Crystal record: Zr3S4Te2 (P3m1)

The starting structure is a calculated one, made by putting other elements into a structure from the Materials Project or the Crystallography Open Database and relaxing it with the learned potential PET-OMat.

Structure relaxed by r2SCAN+D3(BJ) in the program VASP. Also run on that structure: the hybrid HSE06+D3(BJ) (VASP) and LDA (GPAW). Relaxed separately: rev-vdW-DF2 (Quantum ESPRESSO).

Computing times, on virtual CPUs of a shared Intel Xeon server
Method | k-points | One run
r2SCAN+D3(BJ) (VASP) | 9×9×2 | not given
r2SCAN+D3(BJ) (GPAW) | 9×9×2 | 2.2 min on 8 CPUs
rev-vdW-DF2 (Quantum ESPRESSO) | 9×9×2 | not given
LDA (GPAW) | 9×9×2 | 2.6 min on 2 CPUs
MS0 (VASP) | 9×9×2 | not given
r2SCAN (VASP) | 9×9×2 | not given
HSE06+D3(BJ) (VASP) | 8×8×2 | not given
One run is the wall time to compute the 9-atom cell from scratch, at fixed geometry with those k-points, plus any analysis of its bands, orbitals and charges, which differs between methods. HSE06+D3(BJ) (VASP) takes its exact exchange from every second k-point along each axis.

The formation energy's elemental references include the S8 molecule. HSE06+D3(BJ) tends to make a metal's bands too wide and its moments too large, so a GGA is often nearer to measurement. The density of states is a broadened average over interpolated bands, and can be 20% or more from the value at the Fermi level itself.

Formation energy (eV/atom): r2SCAN+D3(BJ) gives −1.585, rev-vdW-DF2 gives −1.436
Volume per atom (Å³): r2SCAN+D3(BJ) gives 25.32, rev-vdW-DF2 gives 25.06
Density of states at E_F (states/eV per atom): r2SCAN+D3(BJ) gives 0.21, HSE06+D3(BJ) gives 0.10, rev-vdW-DF2 gives 0.27, LDA gives 0.27

It has no band gap in r2SCAN+D3(BJ), and the states at the Fermi level are mainly Zr d. It has none in HSE06+D3(BJ) either.

data_Zr3S4Te2
_symmetry_space_group_name_H-M 'P3m1'
_symmetry_Int_Tables_number 156
_cell_length_a 3.761
_cell_length_b 3.761
_cell_length_c 18.598
_cell_angle_alpha 90
_cell_angle_beta 90
_cell_angle_gamma 120
loop_
_atom_site_label
_atom_site_fract_x
_atom_site_fract_y
_atom_site_fract_z
S1 0.3333 0.6667 0.0835
S2 0.6667 0.3333 0.2432
S3 0.6667 0.3333 0.5877
S4 0.6667 0.3333 0.9325
Zr1 0 0 0.0082
Zr2 0 0 0.314
Zr3 0 0 0.659
Te1 0.3333 0.6667 0.4179
Te2 0.3333 0.6667 0.7627